Relaxed structures: Bi2SO6

In Bi2SO6, every Bi atom was replaced by As or Sb. Each began in the structure of Bi2SO6, and the atoms and the lattice relaxed within its symmetry.

Bi2SO6 (C2/c), relaxed in r2SCAN+D3(BJ) (our DFT code):
{"group": "C2/c", "cell": {"a": 14.19, "b": 4.205, "c": 8.155, "beta": 106.68}, "sites": [["Bi", "8f", 0.1677, 0.0072, 0.0833], ["O", "8f", 0.0074, 0.2448, 0.9007], ["O", "8f", 0.0903, 0.3555, 0.2844], ["O", "8f", 0.2477, 0.4751, 0.122], ["S", "4e", 0, 0.4497, 0.75]]}

Bi2SO6 (C2/c), relaxed in LDA (CP2K):
{"group": "C2/c", "cell": {"a": 14.156, "b": 4.177, "c": 8.129, "beta": 106.7}, "sites": [["Bi", "8f", 0.1666, 0.0017, 0.5829], ["O", "8f", 0.0044, 0.2455, 0.4011], ["O", "8f", 0.0914, 0.3516, 0.7893], ["O", "8f", 0.2471, 0.4797, 0.6223], ["S", "4e", 0, 0.4522, 0.25]]}

As2SO6 (C2/c), relaxed in PBEsol (our DFT code) (doubtful: two programs disagree under PBEsol):
{"group": "C2/c", "cell": {"a": 12.583, "b": 4.803, "c": 8.954, "beta": 116.2}, "sites": [["As", "8f", 0.1803, 0.0815, 0.5405], ["O", "8f", 0.0265, 0.2539, 0.3984], ["O", "8f", 0.1044, 0.3867, 0.7779], ["O", "8f", 0.2404, 0.0925, 0.3885], ["S", "4e", 0, 0.4484, 0.25]]}

As2SO6 (C2/c), relaxed in LDA (CP2K):
{"group": "C2/c", "cell": {"a": 12.148, "b": 4.569, "c": 8.516, "beta": 114.1}, "sites": [["As", "8f", 0.1813, 0.0631, 0.5495], ["O", "8f", 0.0212, 0.2491, 0.4026], ["O", "8f", 0.1074, 0.373, 0.7824], ["O", "8f", 0.2424, 0.0873, 0.3842], ["S", "4e", 0, 0.4487, 0.25]]}

Sb2SO6 (C2/c), relaxed in PBEsol (our DFT code) (doubtful: two programs disagree under PBEsol):
{"group": "C2/c", "cell": {"a": 13.326, "b": 4.533, "c": 8.461, "beta": 109.25}, "sites": [["O", "8f", 0.0228, 0.2635, 0.4013], ["O", "8f", 0.0951, 0.3591, 0.7669], ["O", "8f", 0.2474, 0.0614, 0.3855], ["S", "4e", 0, 0.461, 0.25], ["Sb", "8f", 0.172, 0.0569, 0.5653]]}

Sb2SO6 (C2/c), relaxed in r2SCAN+D3(BJ) (our DFT code):
{"group": "C2/c", "cell": {"a": 13.213, "b": 4.626, "c": 8.711, "beta": 111.29}, "sites": [["O", "8f", 0.0252, 0.2668, 0.3979], ["O", "8f", 0.0957, 0.3651, 0.7667], ["O", "8f", 0.2464, 0.0703, 0.3879], ["S", "4e", 0, 0.4612, 0.25], ["Sb", "8f", 0.173, 0.059, 0.5562]]}

Sb2SO6 (C2/c), relaxed in LDA (CP2K) (doubtful: it relaxed to a cell whose proportions differ from the given one's by over 8%):
{"group": "C2/c", "cell": {"a": 13.424, "b": 4.357, "c": 8.194, "beta": 107.42}, "sites": [["O", "8f", 0.0181, 0.2603, 0.904], ["O", "8f", 0.0947, 0.349, 0.2718], ["O", "8f", 0.2488, 0.0538, 0.8815], ["S", "4e", 0, 0.462, 0.75], ["Sb", "8f", 0.1702, 0.0446, 0.0757]]}
